Relaxed structures: CoNiGeSi

Films of CoNiGeSi with (100) faces were cut to different thicknesses. Each has the bulk's composition, and bare surfaces. Indices refer to the conventional cell of the ordered crystal (P21). The in-plane lattice was held at the bulk's, and all atoms relaxed.

CoNiGeSi (P21), relaxed in PBEsol:
{"group": "P2_1", "cell": {"a": 4.513, "b": 4.498, "c": 4.525, "beta": 90.44}, "sites": [["Co", "2a", 0.1034, 0.642, 0.1544], ["Ge", "2a", 0.4015, 0.3452, 0.8448], ["Ni", "2a", 0.3916, 0.8566, 0.6376], ["Si", "2a", 0.0862, 0.1562, 0.342]]}

The (100) surface of CoNiGeSi (P21), 4.5 Å film, relaxed in PBEsol:
8
Lattice="4.4984 0 0 0 4.5251 0 0 0 16.6237" pbc="T T F"
Ge 0.605 3.519 6.51
Ni 2.88 2.971 6.934
Si 1.617 1.299 7.621
Co 3.894 0.664 7.736
Co 1.645 3.93 8.887
Si 3.866 3.295 9.003
Ni 0.631 1.623 9.69
Ge 2.854 1.075 10.113

The (100) surface of CoNiGeSi (P21), 9.0 Å film, relaxed in PBEsol:
16
Lattice="4.4984 0 0 0 4.5251 0 0 0 21.1361" pbc="T T F"
Ge 0.559 3.673 6.377
Ni 2.781 3.046 6.775
Si 1.569 1.453 7.759
Co 3.883 0.722 7.884
Si 3.861 3.021 8.686
Co 1.624 3.927 8.865
Ni 0.709 1.688 10.047
Ge 3.007 0.786 10.1
Ge 0.758 3.843 11.036
Ni 2.958 2.94 11.089
Co 3.874 0.701 12.271
Si 1.612 1.607 12.45
Co 1.634 3.906 13.252
Si 3.819 3.176 13.378
Ni 0.532 1.582 14.361
Ge 2.808 0.956 14.759

The (100) surface of CoNiGeSi (P21), 13.5 Å film, relaxed in PBEsol:
24
Lattice="4.4984 0 0 0 4.5251 0 0 0 25.6484" pbc="T T F"
Ge 0.533 3.612 6.336
Ni 2.76 3.058 6.776
Si 1.585 1.411 7.702
Co 3.9 0.719 7.89
Si 3.865 3.016 8.661
Co 1.62 3.929 8.879
Ge 2.999 0.793 10.085
Ni 0.697 1.692 10.061
Ge 0.715 3.873 11.012
Ni 2.912 2.935 11.082
Co 3.86 0.744 12.346
Si 1.546 1.613 12.427
Si 3.795 3.05 13.222
Co 1.611 3.919 13.303
Ge 2.964 0.79 14.636
Ni 0.662 1.728 14.566
Ni 2.946 2.971 15.587
Ge 0.749 3.87 15.563
Co 3.87 0.734 16.769
Si 1.616 1.647 16.987
Co 1.65 3.944 17.758
Si 3.834 3.252 17.946
Ni 0.51 1.605 18.872
Ge 2.782 1.051 19.312
